Trigonal Be2HgZn3Te6 from first principles

This crystal was modelled from Cd2HgZn3S6 (P3m1; itself made from ZnS by substitution) by replacing S by Te, then replacing Cd by Be.

Our DFT code relaxed the cell in r2SCAN, with our DFT code's soft PAW datasets, plane waves to 500 eV, Gaussian smearing of 0.02 eV. A copy was also relaxed with the hybrid HSE06 (our DFT code) and PBEsol (our DFT code).

Computing times, on virtual CPUs of a shared Intel Xeon server
Method | k-points | One run
r2SCAN (our DFT code) | 7×7×1 | 2.5 min on 2 CPUs
PBEsol (our DFT code) | 7×7×1 | 1.9 min on 1 CPU
GLLB-SC (GPAW) | 7×7×1 | not given
MS0 (VASP) | 7×7×1 | not given
PBEsol0 (VASP) | 4×4×1 | not given
HSE06 (our DFT code) | 4×4×1 | 5.2 min on 2 CPUs
One run is the wall time to compute the 12-atom cell from scratch, at fixed geometry with those k-points, plus any analysis of its bands, orbitals and charges, which differs between methods. Semilocal runs correct the energies, forces and stresses of HSE06 (our DFT code) for a coarse k-mesh, and a single run's time leaves them out.

Spin-orbit coupling is left out of the properties listed below, though the crystal holds Hg and Te. The HSE06 k-mesh is coarse, which can put its gap about 0.05 eV off.

The crystal is trigonal (P3m1). Its primitive cell in POSCAR format:
Be2HgZn3Te6
1.0
2.1292 0 3.6879
-4.2584 0 0
0 -21.1437 0
Te Zn Be Hg
6 3 2 1
Direct
0.3333 0.6667 0.9704
0.6667 0.3333 0.4412
0.6667 0.3333 0.8016
0.3333 0.6667 0.2735
0 0 0.6337
0 0 0.1227
0.3333 0.6667 0.8457
0.6667 0.3333 0.3173
0.6667 0.3333 0.6771
0.3333 0.6667 0.1584
0 0 0.0061
0 0 0.5023

Property | r2SCAN | HSE06 | PBEsol
Band gap (eV) | 1.11 | 1.53 | 0.70
Formation energy (eV/atom) | −0.420 | −0.467 | −0.292
Volume per atom (Å³) | 27.67 | 27.75 | 26.96
Bulk modulus (GPa) | n/a | n/a | 51
Harmonic-mean electron mass (m_e) | 0.139 | 0.147 | 0.099
Harmonic-mean hole mass (m_e) | 0.32 | 0.32 | 0.26

In r2SCAN the gap is direct; the valence edge is mainly Te p. The hybrid PBEsol0 in the program VASP disagrees on the band gap, giving 2.11 eV.

At 0 K, r2SCAN finds no imaginary vibration at the zone centre, though PBEsol finds a vibration that is very soft or unstable.